Monoclinic TiSnSe2Te2 from first principles

This crystal was derived from HfSnSe2Te2 (C2/m; itself made from HfSe2 by substitution) by replacing Hf by Ti.

PBEsol: plane-wave DFT (our DFT code), gave the structure
HSE06: hybrid DFT (VASP), at the PBEsol geometry
PET-MAD-S 1.6: machine-learned potential, relaxed for itself
MS0: meta-GGA DFT (VASP), relaxed for itself

Computing times, on virtual CPUs of a shared AMD EPYC server
Method | k-points | One run
PBEsol (our DFT code) | 9×6×9 | 96 s on 1 CPU
MS0 (VASP) | 9×6×9 | not given
HSE06 (VASP) | 8×6×8 | not given
PET-MAD-S 1.6 | n/a | under 1 s on 1 CPU
One run is the wall time to compute the 6-atom cell from scratch, at fixed geometry with those k-points, plus any analysis of its bands, orbitals and charges, which differs between methods. HSE06 (VASP) takes its exact exchange from every second k-point along each axis.

HSE06 tends to make a metal's bands too wide and its moments too large, so a GGA is often nearer to measurement. MS0 is the first meta-GGA “made simple”. The density of states is a broadened average over interpolated bands, and can be 20% or more from the value at the Fermi level itself.

Property | PBEsol | HSE06 | PET-MAD-S 1.6 | MS0
Formation energy (eV/atom) | −0.533 | n/a | −0.651 | −0.559
Volume per atom (Å³) | 26.75 | n/a | 29.25 | 27.42
Bulk modulus (GPa) | 34 | n/a | 20 | n/a
Density of states at E_F (states/eV per atom) | 0.45 | 0.32 | n/a | 0.42
Shear modulus (GPa) | 14 | n/a | 11 | n/a
Debye temperature from elasticity (K) | 170 | n/a | 150 | n/a

It has no band gap in PBEsol, and the states at the Fermi level are mainly Te p, Se p and Ti d. It has none in HSE06 either. r2SCAN in our DFT code has no result, as it relaxes the parent to another structure. r2SCAN in the program VASP has no result, as it relaxes the parent to another structure.

At 0 K, PBEsol finds no imaginary vibration at the zone centre, though PET-MAD-S 1.6 finds a vibration that is very soft or unstable.

The crystal is monoclinic (C2/m). Its primitive cell in fractional coordinates:
a, b, c = 3.66, 7.05, 7.673 Å; α, β, γ = 57.66°, 103.8°, 90°
Se 0.8879 0.4737 0.7758
Se 0.1121 0.5263 0.2242
Sn 0 0 0
Te 0.3525 0.9666 0.7051
Te 0.6475 0.0334 0.2949
Ti 0.5 0.5 0